Relaxed structures: Zr2SiGe

The amount of Ga in Zr2SiGe was varied, by putting it in place of one Si atom in cells of 32 and 16 atoms. In each cell the atoms and the lattice relaxed.

Ga substituting for Si in Zr2SiGe (Pmn21), 12.5% Ga, relaxed in PBEsol:
32
Lattice="0 7.0143 5.3327 0 -7.017 5.3363 7.6406 0.0014 -5.3345" pbc="T T T"
Ge 7.64 -2.065 -1.901
Si 3.821 1.436 -0.777
Si 7.638 1.438 -0.781
Zr 5.733 -0.497 -0.672
Zr 1.91 -0.49 -0.65
Zr 3.817 -2.977 0.687
Zr 7.615 -2.993 0.673
Zr 3.846 4.023 0.671
Ge 5.729 -4.95 0.773
Ge 1.91 2.082 0.78
Ge 5.732 2.065 0.771
Si 1.91 -1.446 1.885
Si 5.733 -1.443 1.888
Si 5.728 5.573 1.886
Zr 0.004 0.494 1.993
Zr 3.817 0.494 1.993
Zr 7.615 0.52 2.001
Zr 1.91 -4.046 3.36
Zr 5.732 -4.043 3.357
Ge 3.821 -2.067 3.434
Zr 1.91 2.955 3.37
Zr 5.729 2.972 3.355
Ge 3.812 4.955 3.428
Si 0 -5.581 4.559
Zr 1.91 -0.48 4.622
Si 3.823 1.436 4.553
Zr 5.728 -0.499 4.662
Zr 0.003 4.038 6.02
Ge 1.91 2.051 6.113
Ga 1.91 -1.434 7.198
Zr 3.846 0.519 7.336
Ge 0.008 -2.062 8.764

Ga substituting for Si in Zr2SiGe (Pmn21), 25% Ga, relaxed in PBEsol:
16
Lattice="-3.8178 0.0017 -5.3456 3.8178 0.0017 -5.3456 0 -7.0373 0.0023" pbc="T T T"
Zr -0.018 -3.001 -10.02
Zr -0.021 -6.512 -8.679
Zr 1.909 -4.078 -7.317
Zr -1.909 -4.05 -7.324
Ge 0.009 -2.063 -7.258
Si -0.001 -5.594 -6.12
Zr -1.909 -0.48 -6.057
Zr 1.909 -0.491 -5.991
Zr 0.018 -3.003 -4.674
Ge -1.909 -4.962 -4.563
Ge 1.909 -4.965 -4.565
Ga -1.909 -1.441 -3.477
Si 1.909 -1.455 -3.449
Zr 0.021 -6.514 -3.333
Ge -0.009 -2.065 -1.912
Si 0.001 -5.596 -0.774
